Relaxed structures: K2OsBr6

One point defect at a time was put into K2OsBr6: Br vacancy; Br-on-Os antisite; H interstitial. The perfect cell has 36 atoms. Its lattice was held, and the atoms relaxed.

A neutral Br vacancy in K2OsBr6 (Fm-3m), 36-atom cell, spin-polarized, relaxed in r2SCAN (VASP):
{"group": "P4mm", "cell": {"a": 10.347, "c": 10.347}, "sites": [["Br", "1a", 0, 0, 0.2417], ["Br", "1a", 0, 0, 0.7553], ["Br", "1b", 0.5, 0.5, 0.7506], ["Br", "2c", 0, 0.5, 0.2564], ["Br", "2c", 0, 0.5, 0.7413], ["Br", "4e", 0, 0.241, 0.9984], ["Br", "4e", 0, 0.26, 0.4996], ["Br", "4f", 0.2424, 0.5, 0.4951], ["Br", "4f", 0.2653, 0.5, 0.0175], ["K", "4d", 0.237, 0.237, 0.2501], ["K", "4d", 0.2392, 0.2392, 0.7495], ["Os", "1a", 0, 0, 0.9983], ["Os", "1b", 0.5, 0.5, 0.9775], ["Os", "2c", 0, 0.5, 0.4987]]}

A neutral Br vacancy in K2OsBr6 (Fm-3m), 36-atom cell, spin-polarized, relaxed in PBEsol (VASP):
{"group": "P4mm", "cell": {"a": 10.21, "c": 10.21}, "sites": [["Br", "1a", 0, 0, 0.2418], ["Br", "1a", 0, 0, 0.7554], ["Br", "1b", 0.5, 0.5, 0.7515], ["Br", "2c", 0, 0.5, 0.2568], ["Br", "2c", 0, 0.5, 0.7425], ["Br", "4e", 0, 0.2427, 0.9984], ["Br", "4e", 0, 0.2573, 0.5007], ["Br", "4f", 0.2434, 0.5, 0.4957], ["Br", "4f", 0.2621, 0.5, 0.0132], ["K", "4d", 0.237, 0.237, 0.2531], ["K", "4d", 0.2423, 0.2423, 0.7462], ["Os", "1a", 0, 0, 0.998], ["Os", "1b", 0.5, 0.5, 0.983], ["Os", "2c", 0, 0.5, 0.5001]]}

A neutral Br-on-Os antisite in K2OsBr6 (Fm-3m), 36-atom cell, spin-polarized, relaxed in r2SCAN (VASP) (doubtful: the cell's symmetry or starting geometry may have kept it from a lower structure):
{"group": "Pm-3m", "cell": {"a": 10.347}, "sites": [["Br", "1a", 0, 0, 0], ["Br", "6e", 0, 0, 0.2696], ["Br", "6f", 0.2405, 0.5, 0.5], ["Br", "12h", 0, 0.2606, 0.5], ["K", "8g", 0.2411, 0.2411, 0.2411], ["Os", "3c", 0, 0.5, 0.5]]}

A neutral Br-on-Os antisite in K2OsBr6 (Fm-3m), 36-atom cell, spin-polarized, relaxed in PBEsol (VASP) (doubtful):
{"group": "Pm-3m", "cell": {"a": 10.21}, "sites": [["Br", "1a", 0, 0, 0], ["Br", "6e", 0, 0, 0.2617], ["Br", "6f", 0.2426, 0.5, 0.5], ["Br", "12h", 0, 0.2578, 0.5], ["K", "8g", 0.2503, 0.2503, 0.2503], ["Os", "3c", 0, 0.5, 0.5]]}

A neutral H interstitial in K2OsBr6 (Fm-3m), 36-atom cell, spin-polarized, relaxed in r2SCAN (VASP) (doubtful: the cell's symmetry or starting geometry may have kept it from a lower structure):
{"group": "Pm-3m", "cell": {"a": 10.347}, "sites": [["Br", "6e", 0, 0, 0.2408], ["Br", "6f", 0.2414, 0.5, 0.5], ["Br", "12h", 0, 0.2595, 0.5], ["H", "1b", 0.5, 0.5, 0.5], ["K", "8g", 0.2516, 0.2516, 0.2516], ["Os", "1a", 0, 0, 0], ["Os", "3c", 0, 0.5, 0.5]]}
